Crystal record: SrAgAlGa5 (P4mm)

This crystal was derived from SrAgAl6 (P4/mmm) by replacing 83.3% of the Al by Ga in an ordered pattern.

r2SCAN: meta-GGA DFT (our DFT code), gave the structure
PET-OMAD-S: machine-learned potential, relaxed for itself
HSE12s: hybrid DFT (our DFT code), relaxed for itself

Computing times, on virtual CPUs of a shared AMD EPYC server
Method | k-points | One run
r2SCAN (our DFT code) | 8×8×5 | 74 s on 1 CPU
r2SCAN (VASP) | 8×8×5 | not given
r2SCAN+SOC (our DFT code) | 8×8×5 | 71 s on 2 CPUs
rMS-RPBEl (VASP) | 8×8×5 | not given
HSE06 (our DFT code) | 7×7×4 | 68 s on 4 CPUs
HSE12s (our DFT code) | 7×7×4 | 80 s on 4 CPUs
PET-OMAD-S | n/a | under 1 s on 1 CPU
One run is the wall time to compute the 8-atom cell from scratch, at fixed geometry with those k-points, plus any analysis of its bands, orbitals and charges, which differs between methods.

HSE12s tends to make a metal's bands too wide and its moments too large, so a GGA is often nearer to measurement. HSE12s is a refit of the screened hybrid HSE06, with more exact exchange of half the range. The density of states is a broadened average over interpolated bands, and can be 20% or more from the value at the Fermi level itself.

The crystal is tetragonal (P4mm). Its primitive cell in JSON:
{"lattice_angstrom": [[4.5561, 0.0, 0.0], [0.0, 4.5561, 0.0], [0.0, 0.0, 7.8814]], "species": ["Al", "Ga", "Ga", "Ga", "Ga", "Ga", "Sr", "Ag"], "fractional": [[0.5, 0.5, 0.1612], [0.5, 0.5, 0.8408], [0.0, 0.5, 0.3274], [0.0, 0.5, 0.6721], [0.5, 0.0, 0.3274], [0.5, 0.0, 0.6721], [0.0, 0.0, 0.9979], [0.0, 0.0, 0.501]]}

Formation energy (eV/atom): r2SCAN gives −0.261, PET-OMAD-S gives −0.240
Volume per atom (Å³): r2SCAN gives 20.45, PET-OMAD-S gives 20.13, HSE12s gives 20.90
Density of states within 0.4 eV of E_F (states/eV per atom): r2SCAN gives 0.27, HSE12s gives 0.24

It has no band gap in r2SCAN. It has none in HSE06 or HSE12s either.

At 0 K, PBEsol in our DFT code finds it unstable, with imaginary vibration at the zone centre (down to 34i cm⁻¹).